Relaxed structures: BaSr3F8

One point defect at a time was put into BaSr3F8: F vacancy; Ba interstitial; H interstitial. The perfect cell has 24 atoms. Its lattice was held, and the atoms relaxed.

BaSr3F8 (Pm-3m), relaxed in r2SCAN (VASP):
{"group": "Pm-3m", "cell": {"a": 5.897}, "sites": [["Ba", "1a", 0, 0, 0], ["F", "8g", 0.2571, 0.2571, 0.2571], ["Sr", "3c", 0, 0.5, 0.5]]}

A neutral F vacancy in BaSr3F8 (Pm-3m), 24-atom cell, spin-polarized, relaxed in r2SCAN (VASP):
{"group": "R3m", "cell": {"a": 8.34, "c": 20.428}, "sites": [["Ba", "3a", 0, 0, 0.0004], ["Ba", "3a", 0, 0, 0.4991], ["F", "3a", 0, 0, 0.1288], ["F", "3a", 0, 0, 0.6281], ["F", "3a", 0, 0, 0.8723], ["F", "9b", 0.0079, 0.5039, 0.8761], ["F", "9b", 0.01, 0.505, 0.3759], ["F", "9b", 0.1724, 0.3448, 0.4575], ["F", "9b", 0.1727, 0.3455, 0.9575], ["Sr", "9b", 0.1668, 0.3336, 0.8335], ["Sr", "9b", 0.1689, 0.3378, 0.3329]]}

A neutral F vacancy in BaSr3F8 (Pm-3m), 24-atom cell, spin-polarized, relaxed in PBE (GPAW):
{"group": "R3m", "cell": {"a": 8.44, "c": 20.673}, "sites": [["Ba", "3a", 0, 0, 0.0005], ["Ba", "3a", 0, 0, 0.4989], ["F", "3a", 0, 0, 0.1288], ["F", "3a", 0, 0, 0.6281], ["F", "3a", 0, 0, 0.8725], ["F", "9b", 0.0076, 0.5038, 0.876], ["F", "9b", 0.0098, 0.5049, 0.3758], ["F", "9b", 0.1723, 0.3446, 0.4572], ["F", "9b", 0.1734, 0.3469, 0.9579], ["Sr", "9b", 0.1669, 0.3339, 0.8335], ["Sr", "9b", 0.1693, 0.3385, 0.3328]]}

A neutral Ba interstitial in BaSr3F8 (Pm-3m), 24-atom cell, relaxed in r2SCAN (VASP):
{"group": "I4/mmm", "cell": {"a": 8.34, "c": 11.794}, "sites": [["Ba", "2b", 0, 0, 0.5], ["Ba", "4e", 0, 0, 0.2231], ["F", "16n", 0, 0.2537, 0.3774], ["F", "16n", 0, 0.2749, 0.1268], ["Sr", "4d", 0, 0.5, 0.25], ["Sr", "8h", 0.2238, 0.2238, 0]]}

A neutral Ba interstitial in BaSr3F8 (Pm-3m), 24-atom cell, relaxed in PBE (GPAW):
{"group": "I4/mmm", "cell": {"a": 8.44, "c": 11.936}, "sites": [["Ba", "2b", 0, 0, 0.5], ["Ba", "4e", 0, 0, 0.2234], ["F", "16n", 0, 0.2534, 0.377], ["F", "16n", 0, 0.2746, 0.1268], ["Sr", "4d", 0, 0.5, 0.25], ["Sr", "8h", 0.2224, 0.2224, 0]]}

A neutral H interstitial in BaSr3F8 (Pm-3m), 24-atom cell, spin-polarized, relaxed in r2SCAN (VASP):
{"group": "I4/mmm", "cell": {"a": 8.34, "c": 11.794}, "sites": [["Ba", "4e", 0, 0, 0.2495], ["F", "16n", 0, 0.2568, 0.1212], ["F", "16n", 0, 0.2584, 0.3778], ["H", "2b", 0, 0, 0.5], ["Sr", "4d", 0, 0.5, 0.25], ["Sr", "8h", 0.2499, 0.2499, 0]]}

A neutral H interstitial in BaSr3F8 (Pm-3m), 24-atom cell, spin-polarized, relaxed in PBE (GPAW):
{"group": "I4/mmm", "cell": {"a": 8.44, "c": 11.936}, "sites": [["Ba", "4e", 0, 0, 0.2495], ["F", "16n", 0, 0.2566, 0.1212], ["F", "16n", 0, 0.2585, 0.3777], ["H", "2b", 0, 0, 0.5], ["Sr", "4d", 0, 0.5, 0.25], ["Sr", "8h", 0.2497, 0.2497, 0]]}
